Relaxed structures: PbO2

In PbO2, one Pb atom in 8 was replaced by Fe or Cd. All runs used one cell of 24 atoms, in which the atoms and the lattice relaxed.

Fe substituting for Pb in PbO2 (Pnma), 1 in 8, spin-polarized, relaxed in r2SCAN:
24
Lattice="0.1752 3.4952 5.6136 0.1752 -3.4952 5.6136 8.0736 0 0.2651" pbc="T T T"
O 1.083 -0.406 1.732
Pb 5.305 0.874 1.983
O 3.392 0.874 2.957
O 6.915 0.874 3.462
O 5.153 -1.15 3.606
Pb 3.099 -0.869 4.271
Pb 7.045 -0.874 4.747
Pb 7.045 2.621 4.747
O 1.064 -1.265 4.773
O 2.86 0.874 5.59
O 3.022 -2.621 5.703
O 7.487 0.874 6.123
Fe 1.2 -2.621 6.156
O 7.343 -2.621 6.176
O 5.314 -0.834 6.347
O 5.314 2.582 6.347
Pb 1.276 0.874 7.118
O 1.258 -1.342 7.345
Pb 5.601 0.874 7.611
O 3.079 0.874 8.417
O 7.563 0.874 8.819
O 5.329 -0.597 9.22
Pb 3.274 -0.878 9.884
O 1.239 -0.482 10.386

Fe substituting for Pb in PbO2 (Pnma), 1 in 8, spin-polarized, relaxed in PBEsol:
24
Lattice="0.2583 3.4405 5.6195 0.2583 -3.4405 5.6195 8.2308 0 0.3801" pbc="T T T"
O 1.15 -0.397 1.782
Pb 5.513 0.86 2.179
O 3.45 0.86 2.855
O 7.187 0.86 3.607
O 5.287 -1.052 3.672
Pb 3.153 -0.855 4.201
O 1.127 -1.204 4.84
O 1.127 2.924 4.84
Pb 7.224 -0.88 4.901
Pb 7.224 2.6 4.901
O 3.066 0.86 5.557
O 3.097 -2.58 5.664
Fe 1.308 -2.58 6.161
O 7.671 0.86 6.301
O 7.62 -2.58 6.378
O 5.527 -0.862 6.449
O 5.527 2.582 6.449
Pb 1.416 0.86 7.046
O 1.408 -1.323 7.402
Pb 5.842 0.86 7.723
O 3.303 0.86 8.384
O 7.784 0.86 9.024
O 5.546 -0.668 9.291
Pb 3.412 -0.866 9.82

Cd substituting for Pb in PbO2 (Pnma), 1 in 8, relaxed in r2SCAN:
24
Lattice="-0.0508 3.5196 5.6019 -0.0508 -3.5196 5.6019 8.0834 0 -0.0742" pbc="T T T"
Pb 5.31 0.88 1.849
O 3.121 0.88 2.23
O 1.05 -0.956 2.26
O 4.928 -0.883 3.305
O 6.958 0.88 3.347
Pb 2.714 -0.892 3.668
Pb 6.746 -0.882 4.657
Pb 6.746 2.642 4.657
O 2.936 -2.64 4.89
O 2.93 0.88 4.946
O 0.862 -0.835 5.071
O 0.862 2.594 5.071
O 7.069 -2.64 6.051
O 7.1 0.88 6.087
O 5.066 -0.887 6.153
O 5.066 2.646 6.153
Cd 1.186 -2.64 6.534
Pb 1.259 0.88 6.482
Pb 5.282 0.88 7.437
O 3.124 0.88 7.743
O 0.999 -0.803 7.862
O 4.877 -0.877 8.906
O 6.927 0.88 8.924
Pb 2.663 -0.868 9.27

Cd substituting for Pb in PbO2 (Pnma), 1 in 8, relaxed in PBEsol:
24
Lattice="-0.0376 3.5049 5.6031 -0.0376 -3.5049 5.6031 8.1293 0 -0.0547" pbc="T T T"
Pb 5.343 0.876 1.867
O 3.144 0.876 2.238
O 1.051 -0.93 2.259
O 4.97 -0.886 3.315
O 7.016 0.876 3.361
Pb 2.736 -0.888 3.666
Pb 6.798 -0.88 4.678
Pb 6.798 2.633 4.678
O 2.972 -2.629 4.918
O 2.958 0.876 4.968
O 0.885 -0.849 5.075
O 0.885 2.601 5.075
O 7.12 -2.629 6.081
O 7.163 0.876 6.11
O 5.095 -0.876 6.153
O 5.095 2.629 6.153
Cd 1.205 -2.629 6.525
Pb 1.28 0.876 6.491
Pb 5.333 0.876 7.461
O 3.147 0.876 7.763
O 1.013 -0.822 7.862
O 4.933 -0.866 8.918
O 7.012 0.876 8.934
Pb 2.698 -0.864 9.269
